Relaxed structures: Sc2HfIr2

In Sc2HfIr2, every Ir atom was replaced by Cu, Pt or Au. Each began in the structure of Sc2HfIr2, and the atoms and the lattice relaxed within its symmetry.

Sc2HfIr2 (P-3m1), relaxed in LDA (GPAW):
{"group": "P-3m1", "cell": {"a": 4.408, "c": 5.579}, "sites": [["Hf", "1a", 0, 0, 0], ["Ir", "2d", "1/3", "2/3", 0.8395], ["Sc", "2d", "1/3", "2/3", 0.3464]]}

Sc2HfIr2 (P-3m1), relaxed in SCAN (VASP):
{"group": "P-3m1", "cell": {"a": 4.434, "c": 5.663}, "sites": [["Hf", "1a", 0, 0, 0], ["Ir", "2d", "1/3", "2/3", 0.8425], ["Sc", "2d", "1/3", "2/3", 0.3429]]}

Sc2HfIr2 (P-3m1), relaxed in TM (VASP):
{"group": "P-3m1", "cell": {"a": 4.459, "c": 5.659}, "sites": [["Hf", "1a", 0, 0, 0], ["Ir", "2d", "1/3", "2/3", 0.8443], ["Sc", "2d", "1/3", "2/3", 0.3461]]}

Sc2HfIr2 (P-3m1), relaxed in HSE06 (our DFT code):
{"group": "P-3m1", "cell": {"a": 4.467, "c": 5.702}, "sites": [["Hf", "1a", 0, 0, 0], ["Ir", "2d", "1/3", "2/3", 0.8427], ["Sc", "2d", "1/3", "2/3", 0.3447]]}

Sc2HfIr2 (P-3m1), relaxed in HSEsol (our DFT code):
{"group": "P-3m1", "cell": {"a": 4.434, "c": 5.656}, "sites": [["Hf", "1a", 0, 0, 0], ["Ir", "2d", "1/3", "2/3", 0.8431], ["Sc", "2d", "1/3", "2/3", 0.3449]]}

Sc2HfIr2 (P-3m1), relaxed in BLYP (SIESTA):
{"group": "P-3m1", "cell": {"a": 4.522, "c": 5.808}, "sites": [["Hf", "1a", 0, 0, 0], ["Ir", "2d", "1/3", "2/3", 0.8337], ["Sc", "2d", "1/3", "2/3", 0.3466]]}

Sc2HfCu2 (P-3m1), relaxed in PBEsol (our DFT code):
{"group": "P-3m1", "cell": {"a": 4.423, "c": 5.548}, "sites": [["Cu", "2d", "1/3", "2/3", 0.8613], ["Hf", "1a", 0, 0, 0], ["Sc", "2d", "1/3", "2/3", 0.3502]]}

Sc2HfCu2 (P-3m1), relaxed in LDA (GPAW):
{"group": "P-3m1", "cell": {"a": 4.371, "c": 5.474}, "sites": [["Cu", "2d", "1/3", "2/3", 0.8601], ["Hf", "1a", 0, 0, 0], ["Sc", "2d", "1/3", "2/3", 0.3511]]}

Sc2HfCu2 (P-3m1), relaxed in SCAN (VASP):
{"group": "P-3m1", "cell": {"a": 4.411, "c": 5.603}, "sites": [["Cu", "2d", "1/3", "2/3", 0.8611], ["Hf", "1a", 0, 0, 0], ["Sc", "2d", "1/3", "2/3", 0.3494]]}

Sc2HfCu2 (P-3m1), relaxed in TM (VASP):
{"group": "P-3m1", "cell": {"a": 4.425, "c": 5.595}, "sites": [["Cu", "2d", "1/3", "2/3", 0.8674], ["Hf", "1a", 0, 0, 0], ["Sc", "2d", "1/3", "2/3", 0.3509]]}

Sc2HfCu2 (P-3m1), relaxed in HSE06 (our DFT code):
{"group": "P-3m1", "cell": {"a": 4.489, "c": 5.636}, "sites": [["Cu", "2d", "1/3", "2/3", 0.8641], ["Hf", "1a", 0, 0, 0], ["Sc", "2d", "1/3", "2/3", 0.3479]]}

Sc2HfCu2 (P-3m1), relaxed in HSEsol (our DFT code):
{"group": "P-3m1", "cell": {"a": 4.441, "c": 5.576}, "sites": [["Cu", "2d", "1/3", "2/3", 0.8653], ["Hf", "1a", 0, 0, 0], ["Sc", "2d", "1/3", "2/3", 0.3492]]}

Sc2HfCu2 (P-3m1), relaxed in BLYP (SIESTA):
{"group": "P-3m1", "cell": {"a": 4.514, "c": 5.661}, "sites": [["Cu", "2d", "1/3", "2/3", 0.8534], ["Hf", "1a", 0, 0, 0], ["Sc", "2d", "1/3", "2/3", 0.3479]]}

Sc2HfPt2 (P-3m1), relaxed in PBEsol (our DFT code):
{"group": "P-3m1", "cell": {"a": 4.5, "c": 5.706}, "sites": [["Hf", "1a", 0, 0, 0], ["Pt", "2d", "1/3", "2/3", 0.8336], ["Sc", "2d", "1/3", "2/3", 0.3465]]}

Sc2HfPt2 (P-3m1), relaxed in LDA (GPAW):
{"group": "P-3m1", "cell": {"a": 4.458, "c": 5.652}, "sites": [["Hf", "1a", 0, 0, 0], ["Pt", "2d", "1/3", "2/3", 0.8315], ["Sc", "2d", "1/3", "2/3", 0.3465]]}

Sc2HfPt2 (P-3m1), relaxed in SCAN (VASP):
{"group": "P-3m1", "cell": {"a": 4.489, "c": 5.725}, "sites": [["Hf", "1a", 0, 0, 0], ["Pt", "2d", "1/3", "2/3", 0.8348], ["Sc", "2d", "1/3", "2/3", 0.3443]]}

Sc2HfPt2 (P-3m1), relaxed in TM (VASP):
{"group": "P-3m1", "cell": {"a": 4.519, "c": 5.703}, "sites": [["Hf", "1a", 0, 0, 0], ["Pt", "2d", "1/3", "2/3", 0.8421], ["Sc", "2d", "1/3", "2/3", 0.3477]]}

Sc2HfPt2 (P-3m1), relaxed in HSE06 (our DFT code):
{"group": "P-3m1", "cell": {"a": 4.558, "c": 5.706}, "sites": [["Hf", "1a", 0, 0, 0], ["Pt", "2d", "1/3", "2/3", 0.8414], ["Sc", "2d", "1/3", "2/3", 0.3476]]}

Sc2HfPt2 (P-3m1), relaxed in HSEsol (our DFT code):
{"group": "P-3m1", "cell": {"a": 4.522, "c": 5.662}, "sites": [["Hf", "1a", 0, 0, 0], ["Pt", "2d", "1/3", "2/3", 0.842], ["Sc", "2d", "1/3", "2/3", 0.3479]]}

Sc2HfPt2 (P-3m1), relaxed in BLYP (SIESTA):
{"group": "P-3m1", "cell": {"a": 4.568, "c": 5.931}, "sites": [["Hf", "1a", 0, 0, 0], ["Pt", "2d", "1/3", "2/3", 0.8161], ["Sc", "2d", "1/3", "2/3", 0.3455]]}

Sc2HfAu2 (P-3m1), unstable to distortion according to a learned potential, relaxed in PBEsol (our DFT code):
{"group": "P-3m1", "cell": {"a": 4.603, "c": 5.832}, "sites": [["Au", "2d", "1/3", "2/3", 0.8255], ["Hf", "1a", 0, 0, 0], ["Sc", "2d", "1/3", "2/3", 0.3429]]}

Sc2HfAu2 (P-3m1), unstable to distortion according to a learned potential, relaxed in LDA (GPAW):
{"group": "P-3m1", "cell": {"a": 4.559, "c": 5.784}, "sites": [["Au", "2d", "1/3", "2/3", 0.8212], ["Hf", "1a", 0, 0, 0], ["Sc", "2d", "1/3", "2/3", 0.3413]]}

Sc2HfAu2 (P-3m1), unstable to distortion according to a learned potential, relaxed in SCAN (VASP):
{"group": "P-3m1", "cell": {"a": 4.563, "c": 5.952}, "sites": [["Au", "2d", "1/3", "2/3", 0.8148], ["Hf", "1a", 0, 0, 0], ["Sc", "2d", "1/3", "2/3", 0.3372]]}

Sc2HfAu2 (P-3m1), unstable to distortion according to a learned potential, relaxed in TM (VASP):
{"group": "P-3m1", "cell": {"a": 4.629, "c": 5.797}, "sites": [["Au", "2d", "1/3", "2/3", 0.8419], ["Hf", "1a", 0, 0, 0], ["Sc", "2d", "1/3", "2/3", 0.3498]]}

Sc2HfAu2 (P-3m1), unstable to distortion according to a learned potential, relaxed in HSE06 (our DFT code):
{"group": "P-3m1", "cell": {"a": 4.661, "c": 5.864}, "sites": [["Au", "2d", "1/3", "2/3", 0.8329], ["Hf", "1a", 0, 0, 0], ["Sc", "2d", "1/3", "2/3", 0.3465]]}

Sc2HfAu2 (P-3m1), unstable to distortion according to a learned potential, relaxed in HSEsol (our DFT code):
{"group": "P-3m1", "cell": {"a": 4.626, "c": 5.795}, "sites": [["Au", "2d", "1/3", "2/3", 0.8377], ["Hf", "1a", 0, 0, 0], ["Sc", "2d", "1/3", "2/3", 0.3485]]}

Sc2HfAu2 (P-3m1), unstable to distortion according to a learned potential, relaxed in BLYP (SIESTA):
{"group": "P-3m1", "cell": {"a": 4.693, "c": 6.018}, "sites": [["Au", "2d", "1/3", "2/3", 0.8115], ["Hf", "1a", 0, 0, 0], ["Sc", "2d", "1/3", "2/3", 0.3354]]}

Sc2HfCu2 (P-3m1), held on the lattice of Sc2HfIr2, relaxed in r2SCAN (our DFT code):
{"group": "P-3m1", "cell": {"a": 4.47, "c": 5.694}, "sites": [["Cu", "2d", "1/3", "2/3", 0.8636], ["Hf", "1a", 0, 0, 0], ["Sc", "2d", "1/3", "2/3", 0.3468]]}

Sc2HfCu2 (P-3m1), held on the lattice of Sc2HfIr2, relaxed in PBEsol (our DFT code):
{"group": "P-3m1", "cell": {"a": 4.449, "c": 5.634}, "sites": [["Cu", "2d", "1/3", "2/3", 0.8619], ["Hf", "1a", 0, 0, 0], ["Sc", "2d", "1/3", "2/3", 0.3471]]}

Sc2HfCu2 (P-3m1), held on the lattice of Sc2HfIr2, relaxed in LDA (GPAW):
{"group": "P-3m1", "cell": {"a": 4.408, "c": 5.58}, "sites": [["Cu", "2d", "1/3", "2/3", 0.8606], ["Hf", "1a", 0, 0, 0], ["Sc", "2d", "1/3", "2/3", 0.347]]}

Sc2HfCu2 (P-3m1), held on the lattice of Sc2HfIr2, relaxed in SCAN (VASP):
{"group": "P-3m1", "cell": {"a": 4.434, "c": 5.663}, "sites": [["Cu", "2d", "1/3", "2/3", 0.8637], ["Hf", "1a", 0, 0, 0], ["Sc", "2d", "1/3", "2/3", 0.3458]]}

Sc2HfCu2 (P-3m1), held on the lattice of Sc2HfIr2, relaxed in TM (VASP):
{"group": "P-3m1", "cell": {"a": 4.459, "c": 5.66}, "sites": [["Cu", "2d", "1/3", "2/3", 0.8638], ["Hf", "1a", 0, 0, 0], ["Sc", "2d", "1/3", "2/3", 0.3484]]}

Sc2HfCu2 (P-3m1), held on the lattice of Sc2HfIr2, relaxed in HSE06 (our DFT code):
{"group": "P-3m1", "cell": {"a": 4.467, "c": 5.702}, "sites": [["Cu", "2d", "1/3", "2/3", 0.8646], ["Hf", "1a", 0, 0, 0], ["Sc", "2d", "1/3", "2/3", 0.3466]]}

Sc2HfCu2 (P-3m1), held on the lattice of Sc2HfIr2, relaxed in HSEsol (our DFT code):
{"group": "P-3m1", "cell": {"a": 4.434, "c": 5.657}, "sites": [["Cu", "2d", "1/3", "2/3", 0.8661], ["Hf", "1a", 0, 0, 0], ["Sc", "2d", "1/3", "2/3", 0.347]]}

Sc2HfCu2 (P-3m1), held on the lattice of Sc2HfIr2, relaxed in BLYP (SIESTA):
{"group": "P-3m1", "cell": {"a": 4.522, "c": 5.809}, "sites": [["Cu", "2d", "1/3", "2/3", 0.8531], ["Hf", "1a", 0, 0, 0], ["Sc", "2d", "1/3", "2/3", 0.3437]]}
